Relaxed structures: TiTaNbC3

The amount of P in TiTaNbC3 was varied, by putting it in place of one C atom (next to 3 Ta and 3 Ti) in cells of 54, 24 and 12 atoms. In each cell the atoms and the lattice relaxed.

P substituting for C (next to 3 Ta and 3 Ti) in TiTaNbC3 (P3m1), 3.7% P, relaxed in PBEsol (VASP):
{"group": "R3m", "cell": {"a": 9.39, "c": 22.964}, "sites": [["C", "3a", 0, 0, 0.4988], ["C", "3a", 0, 0, 0.8326], ["C", "9b", 0.1096, 0.2192, 0.9453], ["C", "9b", 0.1104, 0.5552, 0.9436], ["C", "9b", 0.1108, 0.5554, 0.2774], ["C", "9b", 0.2184, 0.1092, 0.3895], ["C", "9b", 0.2215, 0.443, 0.7243], ["C", "9b", 0.222, 0.111, 0.7243], ["C", "18c", 0.0004, 0.3345, 0.1656], ["Nb", "3a", 0, 0, 0.0009], ["Nb", "3a", 0, 0, 0.3346], ["Nb", "3a", 0, 0, 0.6678], ["Nb", "18c", 0.0028, 0.3357, 0.3346], ["P", "3a", 0, 0, 0.161], ["Ta", "9b", 0.2154, 0.4308, 0.8912], ["Ta", "9b", 0.2204, 0.1102, 0.5548], ["Ta", "9b", 0.222, 0.444, 0.5544], ["Ti", "9b", 0.0906, 0.5453, 0.7743], ["Ti", "9b", 0.1101, 0.2201, 0.7773], ["Ti", "9b", 0.1108, 0.5554, 0.1112]]}

P substituting for C (next to 3 Ta and 3 Ti) in TiTaNbC3 (P3m1), 8.33% P, relaxed in PBEsol (VASP):
{"group": "P3m1", "cell": {"a": 6.312, "c": 7.686}, "sites": [["C", "1b", "1/3", "2/3", 0.8401], ["C", "1c", "2/3", "1/3", 0.165], ["C", "3d", 0.1666, 0.3333, 0.1727], ["C", "3d", 0.3333, 0.1667, 0.8324], ["C", "3d", 0.5003, 0.0006, 0.498], ["Nb", "1a", 0, 0, 0.0042], ["Nb", "3d", 0.0027, 0.5013, 0.0021], ["P", "1a", 0, 0, 0.4865], ["Ta", "1c", "2/3", "1/3", 0.6644], ["Ta", "3d", 0.1751, 0.3503, 0.6768], ["Ti", "1b", "1/3", "2/3", 0.3328], ["Ti", "3d", 0.3555, 0.1778, 0.3202]]}

P substituting for C (next to 3 Ta and 3 Ti) in TiTaNbC3 (P3m1), 16.7% P, relaxed in PBEsol (VASP):
12
Lattice="3.1497 0 0 -1.5749 2.7277 0 0 0 15.9954" pbc="T T T"
C 0 1.819 1.121
Ti 1.575 0.909 2.179
P 0 0 3.974
Ta 0 1.819 5.782
C 1.575 0.909 6.937
Nb 0 0 8.224
C 0 1.819 9.526
Ti 1.575 0.909 10.719
C 0 0 11.971
Ta 0 1.819 13.242
C 1.575 0.909 14.494
Nb 0 0 15.801
